Relaxed structures: IrO2

In IrO2, one Ir atom in 8 was replaced by Sr, Er or Lu. All runs used one cell of 24 atoms, in which the atoms and the lattice relaxed.

IrO2 (P42/mnm), relaxed in PBEsol (our DFT code):
{"group": "P4_2/mnm", "cell": {"a": 4.472, "c": 3.153}, "sites": [["Ir", "2a", 0, 0, 0], ["O", "4g", 0.1912, 0.1912, 0.5]]}

IrO2 (P42/mnm), relaxed in BLYP (SIESTA):
{"group": "P4_2/mnm", "cell": {"a": 4.585, "c": 3.215}, "sites": [["Ir", "2a", 0, 0, 0], ["O", "4g", 0.1921, 0.1921, 0.5]]}

Sr substituting for Ir in IrO2 (P42/mnm), 1 in 8, relaxed in PBEsol (our DFT code):
{"group": "Imm2", "cell": {"a": 6.493, "b": 12.806, "c": 6.408}, "sites": [["Ir", "2a", 0, 0, 0.9943], ["Ir", "4d", 0, 0.1226, 0.4925], ["Ir", "4d", 0, 0.2447, 0.9988], ["Ir", "4d", 0, 0.3698, 0.5074], ["O", "4c", 0.1709, 0, 0.4738], ["O", "4c", 0.1892, 0.5, 0.4957], ["O", "4d", 0, 0.1232, 0.1867], ["O", "4d", 0, 0.1234, 0.8001], ["O", "4d", 0, 0.3487, 0.2148], ["O", "4d", 0, 0.3613, 0.8019], ["O", "8e", 0.191, 0.2493, 0.5069], ["Sr", "2b", 0, 0.5, 0.0487]]}

Sr substituting for Ir in IrO2 (P42/mnm), 1 in 8, relaxed in r2SCAN (our DFT code):
{"group": "Imm2", "cell": {"a": 6.524, "b": 12.842, "c": 6.426}, "sites": [["Ir", "2a", 0, 0, 0.994], ["Ir", "4d", 0, 0.1224, 0.4924], ["Ir", "4d", 0, 0.2445, 0.9989], ["Ir", "4d", 0, 0.3695, 0.5074], ["O", "4c", 0.1708, 0, 0.4745], ["O", "4c", 0.1891, 0.5, 0.4952], ["O", "4d", 0, 0.1233, 0.1869], ["O", "4d", 0, 0.1234, 0.7996], ["O", "4d", 0, 0.3479, 0.2156], ["O", "4d", 0, 0.3606, 0.8011], ["O", "8e", 0.1913, 0.2493, 0.507], ["Sr", "2b", 0, 0.5, 0.0491]]}

Sr substituting for Ir in IrO2 (P42/mnm), 1 in 8, relaxed in HSE06 (our DFT code):
{"group": "Imm2", "cell": {"a": 6.554, "b": 12.722, "c": 6.383}, "sites": [["Ir", "2b", 0, 0.5, 0.0031], ["Ir", "4d", 0, 0.1296, 0.4956], ["Ir", "4d", 0, 0.256, 0.0005], ["Ir", "4d", 0, 0.3771, 0.5044], ["O", "4c", 0.1698, 0.5, 0.5141], ["O", "4c", 0.1873, 0, 0.5023], ["O", "4d", 0, 0.1429, 0.2046], ["O", "4d", 0, 0.1498, 0.7854], ["O", "4d", 0, 0.3766, 0.8076], ["O", "4d", 0, 0.3767, 0.1999], ["O", "8e", 0.1913, 0.2494, 0.4953], ["Sr", "2a", 0, 0, 0.9724]]}

Er substituting for Ir in IrO2 (P42/mnm), 1 in 8, spin-polarized, relaxed in PBEsol (our DFT code):
{"group": "Immm", "cell": {"a": 6.41, "b": 6.437, "c": 12.705}, "sites": [["Er", "2a", 0, 0, 0], ["Ir", "2c", 0, 0, 0.5], ["Ir", "4i", 0, 0, 0.2533], ["Ir", "4j", 0, 0.5, 0.1244], ["Ir", "4j", 0, 0.5, 0.3718], ["O", "4g", 0, 0.3234, 0], ["O", "4h", 0, 0.3095, 0.5], ["O", "8l", 0, 0.3083, 0.2503], ["O", "8m", 0.1934, 0, 0.3762], ["O", "8m", 0.2003, 0, 0.1353]]}

Er substituting for Ir in IrO2 (P42/mnm), 1 in 8, spin-polarized, relaxed in HSE06 (our DFT code) (doubtful):
{"group": "Immm", "cell": {"a": 6.435, "b": 6.463, "c": 12.684}, "sites": [["Er", "2a", 0, 0, 0], ["Ir", "2c", 0, 0, 0.5], ["Ir", "4i", 0, 0, 0.2542], ["Ir", "4j", 0, 0.5, 0.1241], ["Ir", "4j", 0, 0.5, 0.371], ["O", "4g", 0, 0.3236, 0], ["O", "4h", 0, 0.3066, 0.5], ["O", "8l", 0, 0.3079, 0.2506], ["O", "8m", 0.1953, 0, 0.3769], ["O", "8m", 0.2044, 0, 0.1369]]}

Lu substituting for Ir in IrO2 (P42/mnm), 1 in 8, relaxed in PBEsol (our DFT code):
{"group": "Immm", "cell": {"a": 6.402, "b": 6.428, "c": 12.708}, "sites": [["Ir", "2c", 0, 0, 0.5], ["Ir", "4i", 0, 0, 0.2533], ["Ir", "4j", 0, 0.5, 0.1241], ["Ir", "4j", 0, 0.5, 0.3717], ["Lu", "2a", 0, 0, 0], ["O", "4g", 0, 0.3225, 0], ["O", "4h", 0, 0.31, 0.5], ["O", "8l", 0, 0.3086, 0.2503], ["O", "8m", 0.1937, 0, 0.3761], ["O", "8m", 0.1993, 0, 0.1342]]}

Lu substituting for Ir in IrO2 (P42/mnm), 1 in 8, relaxed in r2SCAN (our DFT code):
{"group": "Immm", "cell": {"a": 6.419, "b": 6.453, "c": 12.741}, "sites": [["Ir", "2c", 0, 0, 0.5], ["Ir", "4i", 0, 0, 0.2534], ["Ir", "4j", 0, 0.5, 0.1239], ["Ir", "4j", 0, 0.5, 0.3716], ["Lu", "2a", 0, 0, 0], ["O", "4g", 0, 0.3222, 0], ["O", "4h", 0, 0.3099, 0.5], ["O", "8l", 0, 0.3084, 0.2503], ["O", "8m", 0.194, 0, 0.3761], ["O", "8m", 0.1995, 0, 0.1343]]}

Lu substituting for Ir in IrO2 (P42/mnm), 1 in 8, relaxed in HSE06 (our DFT code):
{"group": "Immm", "cell": {"a": 6.381, "b": 6.452, "c": 12.653}, "sites": [["Ir", "2c", 0, 0, 0.5], ["Ir", "4i", 0, 0, 0.2539], ["Ir", "4j", 0, 0.5, 0.124], ["Ir", "4j", 0, 0.5, 0.3714], ["Lu", "2a", 0, 0, 0], ["O", "4g", 0, 0.3226, 0], ["O", "4h", 0, 0.3103, 0.5], ["O", "8l", 0, 0.3084, 0.2507], ["O", "8m", 0.1957, 0, 0.3763], ["O", "8m", 0.2006, 0, 0.1354]]}

Lu substituting for Ir in IrO2 (P42/mnm), 1 in 8, relaxed in BLYP (SIESTA):
{"group": "Immm", "cell": {"a": 6.557, "b": 6.6, "c": 12.966}, "sites": [["Ir", "2c", 0, 0, 0.5], ["Ir", "4i", 0, 0, 0.253], ["Ir", "4j", 0, 0.5, 0.1236], ["Ir", "4j", 0, 0.5, 0.3711], ["Lu", "2a", 0, 0, 0], ["O", "4g", 0, 0.3214, 0], ["O", "4h", 0, 0.3093, 0.5], ["O", "8l", 0, 0.3079, 0.2499], ["O", "8m", 0.1942, 0, 0.3762], ["O", "8m", 0.2, 0, 0.1336]]}
